Relaxed structures: SnGe2Si13

One point defect at a time was put into SnGe2Si13: Si vacancy (site 2 of 4); Ge vacancy (site 2 of 2); O interstitial. The perfect cell has 32 atoms. Its lattice was held, and the atoms relaxed.

SnGe2Si13 (P-42m), relaxed in PBEsol (our DFT code):
{"group": "P-42m", "cell": {"a": 5.527, "c": 11.053}, "sites": [["Ge", "1a", 0, 0, 0], ["Ge", "1c", 0, 0, 0.5], ["Si", "1b", 0.5, 0.5, 0.5], ["Si", "4m", 0, 0.5, 0.2553], ["Si", "4n", 0.2383, 0.2383, 0.8647], ["Si", "4n", 0.2552, 0.2552, 0.3764], ["Sn", "1d", 0.5, 0.5, 0]]}

A neutral Si vacancy (site 2 of 4) in SnGe2Si13 (P-42m), 32-atom cell, relaxed in PBEsol (our DFT code):
31
Lattice="-5.5268 5.5268 0 -5.5268 -5.5268 0 5.5268 0 11.0534" pbc="T T T"
Ge -5.514 0.049 0.049
Ge -5.54 5.478 0.049
Sn -3.052 -2.864 0.147
Sn -8.001 -2.662 0.147
Si -1.404 -1.41 1.458
Si -4.123 1.41 1.458
Si -4.568 -4.236 1.846
Si -6.486 -1.291 1.846
Si -8.29 0 2.816
Si -2.763 0 2.769
Si -5.527 2.763 2.826
Si -4.41 -1.334 3.872
Si -1.116 1.334 3.872
Si -7.022 1.468 4.169
Si -4.031 4.059 4.169
Si -3 -2.699 5.38
Si -2.527 2.699 5.38
Ge 0.027 -0.063 5.494
Ge -5.554 0.063 5.494
Si -1.515 -1.424 6.788
Si -4.012 1.424 6.788
Si 1.356 1.407 6.9
Si -1.356 4.12 6.9
Si 0 -2.763 8.117
Si -2.763 0 8.225
Si 2.763 0 8.226
Si 0 2.763 8.344
Si -1.26 -4.222 9.538
Si 1.26 -1.305 9.538
Si -4.101 -1.33 9.659
Si -1.425 1.33 9.659

A neutral Si vacancy (site 2 of 4) in SnGe2Si13 (P-42m), 32-atom cell, relaxed in r2SCAN (VASP):
31
Lattice="-5.5335 5.5335 0 -5.5335 -5.5335 0 5.5335 0 11.0712" pbc="T T T"
Ge -5.521 0.058 0.029
Ge -5.546 5.475 0.029
Sn -2.994 -2.85 0.119
Sn -8.073 -2.684 0.119
Si -1.386 -1.401 1.462
Si -4.148 1.401 1.462
Si -4.477 -4.273 1.75
Si -6.59 -1.261 1.75
Si -8.3 0 2.838
Si -2.767 0 2.759
Si -5.534 2.767 2.827
Si -4.324 -1.311 3.967
Si -1.21 1.311 3.967
Si -7.011 1.464 4.174
Si -4.056 4.069 4.174
Si -2.945 -2.712 5.423
Si -2.589 2.712 5.423
Ge 0.03 -0.062 5.516
Ge -5.563 0.062 5.516
Si -1.487 -1.425 6.835
Si -4.046 1.425 6.835
Si 1.372 1.407 6.904
Si -1.372 4.126 6.904
Si 0 -2.767 8.174
Si -2.767 0 8.241
Si 2.767 0 8.241
Si 0 2.767 8.316
Si -1.278 -4.228 9.567
Si -4.129 -1.339 9.641
Si 1.278 -1.305 9.567
Si -1.404 1.339 9.641

A neutral Ge vacancy (site 2 of 2) in SnGe2Si13 (P-42m), 32-atom cell, relaxed in PBEsol (our DFT code):
{"group": "I-4m2", "cell": {"a": 7.816, "c": 22.107}, "sites": [["Ge", "2b", 0, 0, 0.5], ["Ge", "4e", 0, 0, 0.2525], ["Si", "4f", 0, 0.5, 0.0021], ["Si", "8i", 0, 0.2358, 0.1825], ["Si", "8i", 0, 0.2431, 0.6801], ["Si", "8i", 0, 0.246, 0.9452], ["Si", "8i", 0, 0.2546, 0.4372], ["Si", "16j", 0.2435, 0.2471, 0.88], ["Sn", "2c", 0, 0.5, 0.25], ["Sn", "2d", 0, 0.5, 0.75]]}

A neutral O interstitial in SnGe2Si13 (P-42m), 32-atom cell, relaxed in PBEsol (our DFT code):
33
Lattice="-5.5268 5.5268 0 -5.5268 -5.5268 0 5.5268 0 11.0534" pbc="T T T"
Ge -5.486 0.029 0.012
Sn -8.197 -2.766 0.05
Si -4.03 -4.418 1.223
Si -1.27 -1.27 1.498
Si -6.923 -1.135 1.525
Si -4.18 1.35 1.502
O -5.292 -3.566 1.825
Si -2.728 0.058 2.832
Si -5.512 2.781 2.808
Si -8.332 0.081 2.887
Si -5.763 -2.512 2.993
Si -4.086 -1.35 4.178
Si -6.917 1.462 4.17
Si -4.137 4.131 4.164
Si -1.486 1.482 4.272
Si -2.743 -2.73 5.53
Ge -5.528 0.037 5.548
Ge -0.007 0.017 5.511
Si -2.838 2.809 5.615
Si 1.459 1.374 6.839
Si -1.393 -1.387 6.902
Si -1.402 4.136 6.912
Si -4.15 1.428 6.96
Si 0.043 2.705 8.128
Si -2.747 0.006 8.236
Si -0.015 -2.745 8.275
Si 2.782 0.018 8.264
Si -4.117 -1.475 9.453
Si -1.242 1.313 9.51
Si -1.26 -4.238 9.602
Si 1.34 -1.324 9.584
Ge 0.098 5.34 10.903
Sn -2.642 2.783 11.006

A neutral O interstitial in SnGe2Si13 (P-42m), 32-atom cell, relaxed in r2SCAN (VASP):
33
Lattice="-5.5335 5.5335 0 -5.5335 -5.5335 0 5.5335 0 11.0712" pbc="T T T"
Sn -8.223 -2.77 0.034
Ge -5.493 0.039 0.001
Si -4.012 -4.452 1.234
Si -1.282 -1.272 1.493
Si -6.873 -1.198 1.505
Si -4.192 1.358 1.501
O -5.222 -3.692 2
Si -2.741 0.063 2.834
Si -5.521 2.795 2.811
Si -8.281 0.03 2.851
Si -5.75 -2.541 3.019
Si -4.102 -1.334 4.195
Si -6.932 1.463 4.161
Si -4.14 4.156 4.157
Si -1.515 1.496 4.284
Si -2.753 -2.732 5.528
Ge -0.011 0.035 5.508
Ge -5.541 0.054 5.56
Si -2.859 2.825 5.623
Si -1.393 -1.386 6.897
Si 1.45 1.39 6.85
Si -1.407 4.145 6.915
Si -4.161 1.44 6.972
Si -2.75 0.009 8.237
Si 0.036 2.72 8.151
Si -0.017 -2.737 8.285
Si 2.785 0.024 8.262
Si -4.135 -1.453 9.47
Si -1.262 1.327 9.529
Si -1.27 -4.233 9.604
Si 1.339 -1.307 9.588
Ge 0.086 5.369 10.922
Sn -2.676 2.794 11.025
